Relaxed structures: LiTaO2

In LiTaO2, every Li atom was replaced by Na or K. Each began in the structure of LiTaO2, and the atoms and the lattice relaxed within its symmetry.

LiTaO2 (P63/mmc), relaxed in r2SCAN+D3(BJ) (our DFT code):
{"group": "P6_3/mmc", "cell": {"a": 2.881, "c": 10.395}, "sites": [["Li", "2a", 0, 0, 0], ["O", "4f", "1/3", "2/3", 0.6218], ["Ta", "2c", "1/3", "2/3", 0.25]]}

NaTaO2 (P63/mmc), relaxed in r2SCAN (our DFT code):
{"group": "P6_3/mmc", "cell": {"a": 2.941, "c": 11.559}, "sites": [["Na", "2a", 0, 0, 0], ["O", "4f", "1/3", "2/3", 0.6364], ["Ta", "2c", "1/3", "2/3", 0.25]]}

NaTaO2 (P63/mmc), relaxed in PBEsol (our DFT code):
{"group": "P6_3/mmc", "cell": {"a": 2.936, "c": 11.562}, "sites": [["Na", "2a", 0, 0, 0], ["O", "4f", "1/3", "2/3", 0.637], ["Ta", "2c", "1/3", "2/3", 0.25]]}

NaTaO2 (P63/mmc), relaxed in r2SCAN+D3(BJ) (our DFT code):
{"group": "P6_3/mmc", "cell": {"a": 2.932, "c": 11.481}, "sites": [["Na", "2a", 0, 0, 0], ["O", "4f", "1/3", "2/3", 0.6357], ["Ta", "2c", "1/3", "2/3", 0.25]]}

KTaO2 (P63/mmc), relaxed in r2SCAN (our DFT code):
{"group": "P6_3/mmc", "cell": {"a": 2.992, "c": 12.928}, "sites": [["K", "2a", 0, 0, 0], ["O", "4f", "1/3", "2/3", 0.6502], ["Ta", "2c", "1/3", "2/3", 0.25]]}

KTaO2 (P63/mmc), relaxed in LDA (SIESTA):
{"group": "P6_3/mmc", "cell": {"a": 2.958, "c": 12.634}, "sites": [["K", "2a", 0, 0, 0], ["O", "4f", "1/3", "2/3", 0.6495], ["Ta", "2c", "1/3", "2/3", 0.25]]}
